Relaxed structures: Li4PdCdIn2

One point defect at a time was put into Li4PdCdIn2: Cd-on-Li antisite (site 2 of 4); Cd vacancy. The perfect cell has 32 atoms. Its lattice was held, and the atoms relaxed.

A neutral Cd-on-Li antisite (site 2 of 4) in Li4PdCdIn2 (R3m), 32-atom cell, relaxed in PBE (Quantum ESPRESSO):
{"group": "R3m", "cell": {"a": 9.303, "c": 23.004}, "sites": [["Cd", "3a", 0, 0, 0.1212], ["Cd", "3a", 0, 0, 0.2536], ["Cd", "9b", 0.0025, 0.5012, 0.1244], ["In", "3a", 0, 0, 0.5068], ["In", "3a", 0, 0, 0.993], ["In", "9b", 0.0021, 0.501, 0.5053], ["In", "9b", 0.169, 0.3381, 0.3296], ["Li", "3a", 0, 0, 0.376], ["Li", "3a", 0, 0, 0.7453], ["Li", "3a", 0, 0, 0.8741], ["Li", "9b", 0.1667, 0.3334, 0.0789], ["Li", "9b", 0.1672, 0.3344, 0.5874], ["Li", "9b", 0.1673, 0.3346, 0.2087], ["Li", "9b", 0.1688, 0.3375, 0.7075], ["Pd", "3a", 0, 0, 0.626], ["Pd", "9b", 0.1667, 0.3334, 0.9596]]}

A neutral Cd vacancy in Li4PdCdIn2 (R3m), 32-atom cell, relaxed in PBE (Quantum ESPRESSO):
{"group": "R3m", "cell": {"a": 9.303, "c": 23.004}, "sites": [["Cd", "9b", 0.1667, 0.3335, 0.4575], ["In", "3a", 0, 0, 0.5069], ["In", "3a", 0, 0, 0.9946], ["In", "9b", 0.0019, 0.5009, 0.9949], ["In", "9b", 0.1743, 0.3487, 0.8382], ["Li", "3a", 0, 0, 0.2516], ["Li", "3a", 0, 0, 0.3764], ["Li", "3a", 0, 0, 0.7461], ["Li", "3a", 0, 0, 0.8728], ["Li", "9b", 0.0092, 0.5046, 0.371], ["Li", "9b", 0.0205, 0.5103, 0.7491], ["Li", "9b", 0.167, 0.334, 0.5863], ["Li", "9b", 0.1705, 0.3411, 0.2107], ["Pd", "3a", 0, 0, 0.6265], ["Pd", "9b", 0.0008, 0.5004, 0.6262]]}
